Relaxed structures: CsTaAs2O8

In CsTaAs2O8, every As atom was replaced by N or Sb. Each began in the structure of CsTaAs2O8, and the atoms and the lattice relaxed within its symmetry.

CsTaAs2O8 (C2/m), relaxed in r2SCAN (VASP):
{"group": "C2/m", "cell": {"a": 8.802, "b": 5.481, "c": 8.955, "beta": 94.65}, "sites": [["As", "4i", 0.1343, 0.5, 0.3068], ["Cs", "2a", 0, 0, 0], ["O", "4i", 0.1819, 0.5, 0.1339], ["O", "4i", 0.219, 0, 0.5555], ["O", "8j", 0.0253, 0.2523, 0.3456], ["Ta", "2c", 0, 0, 0.5]]}

CsTaAs2O8 (C2/m), relaxed in LDA (GPAW):
{"group": "C2/m", "cell": {"a": 8.663, "b": 5.446, "c": 8.577, "beta": 95.11}, "sites": [["As", "4i", 0.1314, 0.5, 0.2997], ["Cs", "2a", 0, 0, 0], ["O", "4i", 0.1821, 0.5, 0.1201], ["O", "4i", 0.2215, 0, 0.5523], ["O", "8j", 0.0198, 0.2504, 0.3388], ["Ta", "2c", 0, 0, 0.5]]}

CsTaN2O8 (C2/m), unstable to distortion according to a learned potential, relaxed in PBEsol (VASP):
{"group": "C2/m", "cell": {"a": 7.948, "b": 5.014, "c": 8.506, "beta": 96.23}, "sites": [["Cs", "2a", 0, 0, 0], ["N", "4i", 0.127, 0.5, 0.3093], ["O", "4i", 0.1772, 0.5, 0.1753], ["O", "4i", 0.2417, 0, 0.5627], ["O", "8j", 0.0225, 0.2745, 0.3341], ["Ta", "2c", 0, 0, 0.5]]}

CsTaN2O8 (C2/m), unstable to distortion according to a learned potential, relaxed in HSE06 (VASP):
{"group": "C2/m", "cell": {"a": 7.966, "b": 4.979, "c": 8.685, "beta": 95.47}, "sites": [["Cs", "2a", 0, 0, 0], ["N", "4i", 0.1307, 0.5, 0.3148], ["O", "4i", 0.1794, 0.5, 0.1816], ["O", "4i", 0.2379, 0, 0.5662], ["O", "8j", 0.0299, 0.2765, 0.3399], ["Ta", "2c", 0, 0, 0.5]]}

CsTaSb2O8 (C2/m), relaxed in PBEsol (VASP):
{"group": "C2/m", "cell": {"a": 9.053, "b": 5.763, "c": 9.01, "beta": 94.11}, "sites": [["Cs", "2a", 0, 0, 0], ["O", "4i", 0.1874, 0.5, 0.1102], ["O", "4i", 0.2159, 0, 0.5364], ["O", "8j", 0.0128, 0.2393, 0.3433], ["Sb", "4i", 0.1345, 0.5, 0.3034], ["Ta", "2c", 0, 0, 0.5]]}

CsTaSb2O8 (C2/m), relaxed in LDA (GPAW):
{"group": "C2/m", "cell": {"a": 8.803, "b": 5.699, "c": 8.594, "beta": 95.38}, "sites": [["Cs", "2a", 0, 0, 0], ["O", "4i", 0.1824, 0.5, 0.0984], ["O", "4i", 0.2209, 0, 0.5355], ["O", "8j", 0.0072, 0.2399, 0.3368], ["Sb", "4i", 0.1283, 0.5, 0.2954], ["Ta", "2c", 0, 0, 0.5]]}

CsTaSb2O8 (C2/m), relaxed in HSE06 (VASP):
{"group": "C2/m", "cell": {"a": 9.237, "b": 5.742, "c": 9.336, "beta": 93.03}, "sites": [["Cs", "2a", 0, 0, 0], ["O", "4i", 0.1888, 0.5, 0.121], ["O", "4i", 0.2079, 0, 0.5482], ["O", "8j", 0.0252, 0.2406, 0.3519], ["Sb", "4i", 0.1408, 0.5, 0.3079], ["Ta", "2c", 0, 0, 0.5]]}

CsTaSb2O8 (C2/m), held on the lattice of CsTaAs2O8, relaxed in r2SCAN (VASP):
{"group": "C2/m", "cell": {"a": 8.803, "b": 5.481, "c": 8.955, "beta": 94.65}, "sites": [["Cs", "2a", 0, 0, 0], ["O", "4i", 0.1901, 0.5, 0.1073], ["O", "4i", 0.2233, 0, 0.5283], ["O", "8j", 0.0028, 0.2416, 0.3376], ["Sb", "4i", 0.1361, 0.5, 0.3], ["Ta", "2c", 0, 0, 0.5]]}

CsTaSb2O8 (C2/m), held on the lattice of CsTaAs2O8, relaxed in PBEsol (VASP):
{"group": "C2/m", "cell": {"a": 8.87, "b": 5.488, "c": 8.899, "beta": 94.12}, "sites": [["Cs", "2a", 0, 0, 0], ["O", "4i", 0.1932, 0.5, 0.104], ["O", "4i", 0.2214, 0, 0.528], ["O", "8j", 0.0042, 0.2409, 0.3365], ["Sb", "4i", 0.1385, 0.5, 0.2992], ["Ta", "2c", 0, 0, 0.5]]}

CsTaSb2O8 (C2/m), held on the lattice of CsTaAs2O8, relaxed in HSE06 (VASP):
{"group": "C2/m", "cell": {"a": 8.969, "b": 5.46, "c": 9.139, "beta": 93.35}, "sites": [["Cs", "2a", 0, 0, 0], ["O", "4i", 0.1957, 0.5, 0.1129], ["O", "4i", 0.2166, 0, 0.5367], ["O", "8j", 0.0132, 0.2414, 0.3425], ["Sb", "4i", 0.1427, 0.5, 0.3021], ["Ta", "2c", 0, 0, 0.5]]}
